Tetragonal MgIr2Ga from first principles

MgIr2Ga was modelled from MgPt2Ga (P4/mmm) by replacing Pt by Ir.

Method
Structure relaxed by PBEsol in our DFT code. Relaxed separately: the hybrid HSE06 (our DFT code), the machine-learned potential PET-OMat-S and r2SCAN (our DFT code).

Computing times, on virtual CPUs of a shared Intel Xeon server
Method | k-points | One run
PBEsol (our DFT code) | 10×10×11 | 90 s on 1 CPU
TM (VASP) | 10×10×11 | not given
r2SCAN (our DFT code) | 10×10×11 | 40 s on 1 CPU
HSE06 (our DFT code) | 8×8×9 | 1.7 min on 4 CPUs
PET-OMat-S | n/a | under 1 s on 1 CPU
One run is the wall time to compute the 4-atom cell from scratch, at fixed geometry with those k-points, plus any analysis of its bands, orbitals and charges, which differs between methods.

The cell's proportions changed by 26% as it relaxed. The Fermi velocity is from interpolated bands, which at times puts it 10 to 20% too low. HSE06 tends to make a metal's bands too wide and its moments too large, so a GGA is often nearer to measurement. The density of states is a broadened average over interpolated bands, and can be 20% or more from the value at the Fermi level itself.

Properties
Formation energy (eV/atom): PBEsol gives −0.421, HSE06 gives −0.615, PET-OMat-S gives −0.449, r2SCAN gives −0.510
Volume per atom (Å³): PBEsol gives 13.95, HSE06 gives 13.97, PET-OMat-S gives 14.48, r2SCAN gives 14.05
Bulk modulus (GPa): PBEsol gives 207, PET-OMat-S gives 187, r2SCAN gives 208
Density of states at E_F (states/eV per atom): PBEsol gives 0.29, HSE06 gives 0.20, r2SCAN gives 0.24
Shear modulus (GPa): PBEsol gives 105, PET-OMat-S gives 97, r2SCAN gives 108
Debye temperature from elasticity (K): PBEsol gives 375, PET-OMat-S gives 363, r2SCAN gives 380
Highest phonon at Γ (cm⁻¹): PBEsol gives 356, HSE06 gives 357, PET-OMat-S gives 340, r2SCAN gives 355
Mean Fermi velocity (10⁵ m/s): PBEsol gives 8.4, HSE06 gives 11.4, r2SCAN gives 9.7

It has no band gap in PBEsol, and the states at the Fermi level are mainly Ir d. It has none in HSE06 either.

Stability
At 0 K, PBEsol finds no imaginary vibration at the zone centre.

Structure
The crystal is tetragonal (P4/mmm). Its primitive cell in fractional coordinates:
a, b, c = 4.28, 4.28, 3.046 Å; α, β, γ = 90°, 90°, 90°
Mg 0 0 0
Ga 0.5 0.5 0
Ir 0 0.5 0.5
Ir 0.5 0 0.5